Relaxed structures: RbAgBr3

One point defect at a time was put into RbAgBr3: Br vacancy (4-fold site); Ag vacancy (site 2 of 2). The perfect cell has 30 atoms. Its lattice was held, and the atoms relaxed.

A neutral Br vacancy (4-fold site) in RbAgBr3 (I4/m), 30-atom cell, relaxed in r2SCAN:
29
Lattice="0 7.5747 0 7.5747 0 0 3.7873 -3.7873 -16.4111" pbc="T T T"
Br 9.535 1.929 -16.296
Br 7.583 0.001 -13.791
Rb 3.803 0.004 -13.673
Rb 7.59 3.792 -13.679
Br 3.795 3.788 -13.561
Br 5.748 -1.858 -11.055
Br 9.468 -1.851 -10.884
Ag 7.582 0 -10.926
Br 5.709 1.865 -10.883
Ag 3.829 3.822 -10.884
Br 9.441 1.879 -10.808
Rb 3.659 0.113 -8.267
Rb 7.682 3.661 -8.269
Br 3.992 3.988 -8.153
Br 7.305 -0.272 -8.023
Ag 7.518 -0.059 -5.47
Br 1.863 1.886 -5.47
Br 5.64 1.918 -5.47
Ag 3.783 3.781 -5.47
Br 1.939 5.659 -5.47
Br 7.305 -0.272 -2.917
Br 3.992 3.988 -2.787
Rb 3.659 0.113 -2.674
Rb 7.682 3.661 -2.671
Br 1.866 1.879 -0.133
Br 5.709 1.865 -0.058
Ag 3.829 3.822 -0.056
Br 1.893 5.724 -0.057
Ag 0.007 0 -0.015

A neutral Br vacancy (4-fold site) in RbAgBr3 (I4/m), 30-atom cell, relaxed in PBEsol:
29
Lattice="0 7.489 0 7.489 0 0 3.7445 -3.7445 -16.0238" pbc="T T T"
Br 9.511 1.741 -15.887
Br 7.52 -0.018 -13.36
Rb 7.563 3.69 -13.371
Rb 3.818 -0.055 -13.336
Br 3.775 3.726 -13.346
Br 5.766 -2.004 -10.819
Ag 7.49 -0.025 -10.655
Ag 3.779 3.754 -10.651
Br 9.486 -1.773 -10.644
Br 5.526 1.758 -10.634
Br 9.276 1.958 -10.565
Rb 3.576 0.163 -8.061
Rb 7.555 3.664 -8.082
Br 7.229 -0.22 -7.914
Br 3.953 3.997 -7.918
Ag 7.439 -0.013 -5.341
Br 1.874 1.848 -5.341
Br 5.614 1.906 -5.341
Ag 3.731 3.769 -5.341
Br 1.792 5.578 -5.341
Br 7.229 -0.22 -2.769
Br 3.953 3.997 -2.764
Rb 3.576 0.163 -2.622
Rb 7.555 3.664 -2.601
Br 1.787 1.958 -0.117
Br 5.526 1.758 -0.049
Ag 3.779 3.754 -0.031
Br 1.997 5.716 -0.039
Ag 7.49 7.464 -0.028

A neutral Ag vacancy (site 2 of 2) in RbAgBr3 (I4/m), 30-atom cell, relaxed in r2SCAN:
{"group": "I4/m", "cell": {"a": 7.575, "c": 32.822}, "sites": [["Ag", "2b", 0, 0, 0.5], ["Ag", "4e", 0, 0, 0.167], ["Ag", "4e", 0, 0, 0.33], ["Br", "4e", 0, 0, 0.0866], ["Br", "4e", 0, 0, 0.2494], ["Br", "4e", 0, 0, 0.4096], ["Br", "8h", 0.2342, 0.7652, 0.5], ["Br", "16i", 0.2371, 0.7382, 0.1696], ["Rb", "4d", 0, 0.5, 0.25], ["Rb", "8g", 0, 0.5, 0.0824]]}

A neutral Ag vacancy (site 2 of 2) in RbAgBr3 (I4/m), 30-atom cell, relaxed in PBEsol:
{"group": "I4/m", "cell": {"a": 7.489, "c": 32.048}, "sites": [["Ag", "2b", 0, 0, 0.5], ["Ag", "4e", 0, 0, 0.1659], ["Ag", "4e", 0, 0, 0.3306], ["Br", "4e", 0, 0, 0.085], ["Br", "4e", 0, 0, 0.2486], ["Br", "4e", 0, 0, 0.4113], ["Br", "8h", 0.2364, 0.7629, 0.5], ["Br", "16i", 0.2336, 0.2656, 0.3313], ["Rb", "4d", 0, 0.5, 0.25], ["Rb", "8g", 0, 0.5, 0.0817]]}
